Relaxed structures: SiC

The crystal structure of SiC was changed from R3m to NiAs type, P63mc, WC type or zinc blende. The composition was held, and the atoms and the lattice relaxed within each structure's symmetry.

SiC (R3m), relaxed in RPBE (VASP):
{"group": "R3m", "cell": {"a": 3.107, "c": 38.129}, "sites": [["C", "3a", 0, 0, 0.1333], ["C", "3a", 0, 0, 0.4001], ["C", "3a", 0, 0, 0.6001], ["C", "3a", 0, 0, 0.8666], ["C", "3a", 0, 0, 0], ["Si", "3a", 0, 0, 0.0833], ["Si", "3a", 0, 0, 0.35], ["Si", "3a", 0, 0, 0.55], ["Si", "3a", 0, 0, 0.8166], ["Si", "3a", 0, 0, 0.95]]}

SiC (P63/mmc), relaxed in RPBE (VASP):
{"group": "P6_3/mmc", "cell": {"a": 2.883, "c": 4.767}, "sites": [["C", "2c", "1/3", "2/3", 0.25], ["Si", "2a", 0, 0, 0]]}

SiC (P63mc), relaxed in RPBE (VASP):
{"group": "P6_3mc", "cell": {"a": 3.108, "c": 15.249}, "sites": [["C", "2a", 0, 0, 0.3744], ["C", "2b", "1/3", "2/3", 0.0415], ["C", "2b", "1/3", "2/3", 0.708], ["Si", "2a", 0, 0, 0.4997], ["Si", "2b", "1/3", "2/3", 0.1665], ["Si", "2b", "1/3", "2/3", 0.833]]}

SiC (P-6m2), unstable to distortion according to a learned potential, relaxed in RPBE (VASP):
{"group": "P-6m2", "cell": {"a": 2.884, "c": 2.566}, "sites": [["C", "1d", "1/3", "2/3", 0.5], ["Si", "1a", 0, 0, 0]]}

SiC (F-43m), relaxed in RPBE (VASP):
{"group": "F-43m", "cell": {"a": 4.398}, "sites": [["C", "4a", 0, 0, 0], ["Si", "4c", 0.25, 0.25, 0.25]]}
